Magnetic moments of Ag3VF8 (Cmcm)

The starting structure is that of Na3TiF8 (Cmcm), with Ti replaced by V, and Na replaced by Ag.

VASP relaxed the atoms and the lattice in PBE+U, with PBE PAW potentials (F, V_pv, Ag), a 520 eV cutoff, Gaussian smearing of 0.05 eV, U = 3.25 eV on V d and 4×4×3 k-points along the computed cell's own vectors. r2SCAN was run once at that geometry, with no U, from the same starting spins. The spins are collinear and spin–orbit coupling is left out, so no moment has an orbital part. An atom's moment is the part within a sphere round it, so the atoms' moments needn't add up to the cell's. In a test, such moments on V to Ni lay typically 0.2 to 0.4 μB from measured ordered moments. In a test, a search of spin orders like the one below ended with antiparallel spins for three in four known antiferromagnets, and with parallel ones for seven in eight ferromagnets.

Computing times, on virtual CPUs of a shared Intel Xeon server
Method | k-points | Work | Runs | Total CPU time
PBE+U (VASP) | 4×4×3 | 1 cell of 24 atoms, relaxed | 11 | 9.2 h
r2SCAN (VASP) | 4×4×3 | 1 cell of 24 atoms, fixed geometry | 1 | 2.3 h
A total includes any relaxation, mostly from another method's geometry, and further runs for band edges, spin states, other properties or references, whose cells and meshes can differ.

The atoms moved far, or the cell changed much in shape, as it relaxed. So its bonds may not be those of the starting structure. The PBE+U formation energy is against the pure elements, each relaxed by the same method but with no U on V. It includes the fitted corrections of Wang et al. (2021) that the Materials Project uses: −0.462 eV for each F and −1.700 eV for each V. In a test on known compounds, such values lay typically 0.05 eV per atom from measured enthalpies, and over 0.18 in one case of ten. It doesn't show whether the crystal is stable against other compounds.

Property | Method and value
Net spin moment of the 24-atom cell | PBE+U gives 0.00 μB, r2SCAN gives 0.00 μB
Formation energy | PBE+U gives −2.076 eV/atom
Volume | PBE+U gives 15.98 Å³ per atom

In PBE+U the state given has antiparallel spins that cancel, and a gap at the computed k-points. Its spins started with sizes of 3 μB on V. The crystal was first relaxed from a start with parallel spins, and one other pattern of signs was then tried at that geometry. That lay 2 meV per atom of V below the first state, so it was relaxed in its turn and is the one given. The first had antiparallel spins that cancel. So small a difference leaves the true order open. The relaxation kept the symmetry of the atoms and their starting spins. Any distortions of under 0.02 Å were then averaged out.

The crystal is orthorhombic (Cmcm). Its 24-atom cell in POSCAR format:
Ag3VF8
1.0
3.5453 -7.4663 0
3.5453 7.4663 0
0 0 7.2436
F V Ag
16 2 6
Direct
0.2696 0.3463 0.25
0.3463 0.2696 0.75
0.7304 0.6537 0.75
0.6537 0.7304 0.25
0.0881 0.5126 0.25
0.5126 0.0881 0.75
0.9119 0.4874 0.75
0.4874 0.9119 0.25
0.371 0.629 0.5067
0.629 0.371 0.4933
0.371 0.629 0.9933
0.629 0.371 0.0067
0.1114 0.8886 0.4639
0.8886 0.1114 0.5361
0.1114 0.8886 0.0361
0.8886 0.1114 0.9639
0.3725 0.6275 0.25
0.6275 0.3725 0.75
0.8897 0.1103 0.25
0.1103 0.8897 0.75
0.8805 0.6301 0.25
0.6301 0.8805 0.75
0.1195 0.3699 0.75
0.3699 0.1195 0.25

Spin moments in μB, in the same order of atoms:
PBE+U: −0.03 0.03 0.03 −0.03 −0.01 0.01 0.01 −0.01 −0.02 0.02 −0.02 0.02 0.09 −0.09 0.09 −0.09 0.96 −0.96 −0.38 0.38 0.08 −0.08 −0.08 0.08
r2SCAN: −0.02 0.02 0.02 −0.02 −0.01 0.01 0.01 −0.01 −0.03 0.03 −0.03 0.03 0.09 −0.09 0.09 −0.09 0.88 −0.88 −0.40 0.40 0.07 −0.07 −0.07 0.07